Crystal record: La3CuNi (Cmcm)

This crystal was modelled from La3Cu2 (I4/mmm) by replacing 50% of the Cu by Ni in an ordered pattern.

How was it computed?
We optimised the atoms and lattice with plane-wave r2SCAN, keeping the symmetry. For comparison we relaxed it with the hybrid HSE06, PBEsol and the machine-learned potential MACE-MPA-0.

Computing times, on virtual CPUs of a shared AMD EPYC server
Method | k-points | One run
r2SCAN | 6×6×6 | 2.5 min on 1 CPU
PBEsol | 6×6×6 | 92 s on 1 CPU
r2SCAN (second run) | 6×6×6 | 1.8 min on 1 CPU
HSE12s | 6×6×6 | 90 s on 12 CPUs
HSE06 | 6×6×6 | 64 s on 12 CPUs
MACE-MPA-0 | n/a | under 1 s on 1 CPU
PBEsol+DMFT (w2dynamics) | 8×8×8 | not given
One run is the wall time to compute the 10-atom cell from scratch, at fixed geometry with those k-points, plus any analysis of its bands, orbitals and charges, which differs between methods. DMFT's k-points and times are for primitive cells, which can have fewer atoms, and one run covers its bands and all the iterations of its loop.

A machine-learned potential finds that this structure, once disturbed, distorts and gains at least 68 meV per atom. The properties listed below are for a state with no moment on Ni. HSE06 tends to make a metal's bands too wide and its moments too large, so a GGA is often nearer to measurement. The density of states is a broadened average over interpolated bands, and can be 20% or more from the value at the Fermi level itself.

Where are the atoms?
The crystal is orthorhombic, Cmcm (No. 63), with a = 5.104 Å, b = 20.383 Å, c = 5.098 Å. Its sites are Ni 4c (0, 0.3398, 1/4); Cu 4c (0, 0.1611, 1/4); La 4c (0, 0.2494, 3/4), 4c (0, 0.5799, 1/4), 4c (0, 0.0792, 3/4).

What is known of its stability?
At 0 K, r2SCAN finds it unstable, with imaginary vibration at the zone centre (down to 37i cm⁻¹).

What does the calculation predict?
Property | Method and value
Formation energy (eV/atom) | r2SCAN gives −0.112, HSE06 gives −0.128, PBEsol gives −0.097, MACE-MPA-0 gives −0.149
Volume per atom (Å³) | r2SCAN gives 26.52, HSE06 gives 26.93, PBEsol gives 24.63, MACE-MPA-0 gives 26.15
Density of states within 0.4 eV of E_F (states/eV per atom) | r2SCAN gives 1.05, HSE06 gives 0.86, PBEsol gives 1.13

It has no band gap in r2SCAN. It has none in HSE12s or HSE06 either. Dynamical mean-field theory (PBEsol+DMFT in w2dynamics; U = 8.5 eV and J = 0.93 eV on Ni d; no 4f states) describes the paramagnet at 600 K. Such results depend on U and J. The paramagnet is a Fermi liquid. It has a mass enhancement of 1.1 and no large unscreened d moment.